Relaxed structures: ZnSiSe3

Hydrostatic pressure was applied to ZnSiSe3. The atoms and the lattice relaxed at each pressure.

ZnSiSe3 (Cm), at 0.5 GPa, relaxed in rVV10:
{"group": "Cm", "cell": {"a": 14.66, "b": 3.615, "c": 9.146, "beta": 95.33}, "sites": [["Se", "2a", 0.0643, 0.5, 0.0135], ["Se", "2a", 0.0992, 0, 0.6565], ["Se", "2a", 0.2238, 0, 0.337], ["Se", "2a", 0.2951, 0, 0.9572], ["Se", "2a", 0.3635, 0.5, 0.6427], ["Se", "2a", 0.4489, 0.5, 0.3113], ["Si", "2a", 0.1372, 0, 0.9072], ["Si", "2a", 0.3734, 0, 0.4523], ["Zn", "2a", 0.1976, 0.5, 0.5708], ["Zn", "2a", 0.297, 0.5, 0.1514]]}

ZnSiSe3 (Cm), at 1 GPa, relaxed in rVV10:
{"group": "Cm", "cell": {"a": 14.526, "b": 3.608, "c": 9.089, "beta": 95.29}, "sites": [["Se", "2a", 0.0635, 0.5, 0.0153], ["Se", "2a", 0.0975, 0, 0.6561], ["Se", "2a", 0.2235, 0, 0.336], ["Se", "2a", 0.2962, 0, 0.9557], ["Se", "2a", 0.3631, 0.5, 0.6444], ["Se", "2a", 0.4507, 0.5, 0.3121], ["Si", "2a", 0.1368, 0, 0.9076], ["Si", "2a", 0.3742, 0, 0.4535], ["Zn", "2a", 0.1962, 0.5, 0.5685], ["Zn", "2a", 0.2984, 0.5, 0.1507]]}

ZnSiSe3 (Cm), at 1.5 GPa, relaxed in rVV10:
{"group": "Cm", "cell": {"a": 14.417, "b": 3.6, "c": 9.037, "beta": 95.23}, "sites": [["Se", "2a", 0.0629, 0.5, 0.0172], ["Se", "2a", 0.0961, 0, 0.6559], ["Se", "2a", 0.2232, 0, 0.3351], ["Se", "2a", 0.2971, 0, 0.9543], ["Se", "2a", 0.3626, 0.5, 0.6459], ["Se", "2a", 0.4523, 0.5, 0.3125], ["Si", "2a", 0.1364, 0, 0.908], ["Si", "2a", 0.3747, 0, 0.4544], ["Zn", "2a", 0.1951, 0.5, 0.5667], ["Zn", "2a", 0.2995, 0.5, 0.15]]}

ZnSiSe3 (Cm), at 2 GPa, relaxed in rVV10:
{"group": "Cm", "cell": {"a": 14.314, "b": 3.593, "c": 8.991, "beta": 95.22}, "sites": [["Se", "2a", 0.0622, 0.5, 0.0185], ["Se", "2a", 0.0949, 0, 0.6556], ["Se", "2a", 0.223, 0, 0.3344], ["Se", "2a", 0.298, 0, 0.9533], ["Se", "2a", 0.3623, 0.5, 0.6472], ["Se", "2a", 0.4537, 0.5, 0.3129], ["Si", "2a", 0.1361, 0, 0.9084], ["Si", "2a", 0.3753, 0, 0.4553], ["Zn", "2a", 0.1942, 0.5, 0.565], ["Zn", "2a", 0.3005, 0.5, 0.1494]]}
